Magnetic moments of TiCoNi2 (Amm2)

The starting structure is Materials Project mp-1217064.

Method
VASP relaxed the atoms and the lattice in PBE, with PBE PAW potentials (Ti_pv, Co, Ni_pv), a 520 eV cutoff, Gaussian smearing of 0.1 eV and 3×6×6 k-points along the computed cell's own vectors. The spins are collinear and spin–orbit coupling is left out, so no moment has an orbital part. An atom's moment is the part within a sphere round it, so the atoms' moments needn't add up to the cell's. In a test, such moments on V to Ni lay typically 0.2 to 0.4 μB from measured ordered moments. In a test, a search of spin orders like the one below ended with antiparallel spins for three in four known antiferromagnets, and with parallel ones for seven in eight ferromagnets.

Computing times, on virtual CPUs of a shared Intel Xeon server
Method | k-points | Work | Runs | Total CPU time
PBE (VASP) | 3×6×6 | 1 cell of 16 atoms, relaxed | 4 | 4.1 h
A total includes any relaxation, mostly from another method's geometry, and further runs for band edges, spin states, other properties or references, whose cells and meshes can differ.

The PBE formation energy is against the pure elements, each relaxed by the same method, and has no fitted corrections. In a test on known compounds, such values lay typically 0.05 eV per atom from measured enthalpies, and over 0.18 in one case of ten. It doesn't show whether the crystal is stable against other compounds.

Results
Net spin moment of the 16-atom cell: PBE gives 3.29 μB
Formation energy: PBE gives −0.391 eV/atom
Volume: PBE gives 11.64 Å³ per atom

In PBE the state given has parallel spins, and no gap or one of under 0.1 eV. Its spins started with sizes of 2.5 μB on Co and 1.5 μB on Ni. The crystal was first relaxed from a start with parallel spins, and two other patterns of signs were then tried at that geometry. The first state is the one given. The nearest other had no atom with a moment of 0.1 μB or more, with a net moment of 0.00 μB for this cell, and lay 27 meV per atom of Co above it. An order that wasn't tried may lie lower. The relaxation kept the symmetry of the atoms and their starting spins. Any distortions of under 0.02 Å were then averaged out.

Structure
The crystal is orthorhombic (Amm2). Its 16-atom cell in extended XYZ format, in Å:
16
Lattice="8.2976 0 0 0 2.5361 4.4266 0 -2.5361 4.4266" pbc="T T T"
Ti 4.149 0 2.961
Ti 0 0 5.882
Ti 6.185 0 0.006
Ti 2.112 0 0.006
Co 4.149 0 7.341
Co 4.149 -1.215 5.207
Co 4.149 1.215 5.207
Co 0 0 1.512
Ni 0 1.23 3.651
Ni 0 -1.23 3.651
Ni 6.225 1.266 2.211
Ni 6.224 0 4.425
Ni 6.225 -1.266 2.211
Ni 2.073 1.266 2.211
Ni 2.074 0 4.425
Ni 2.073 -1.266 2.211

Spin moments in μB, in the same order of atoms:
PBE: −0.23 −0.16 −0.20 −0.20 0.76 0.78 0.78 0.64 0.16 0.16 0.19 0.16 0.19 0.19 0.16 0.19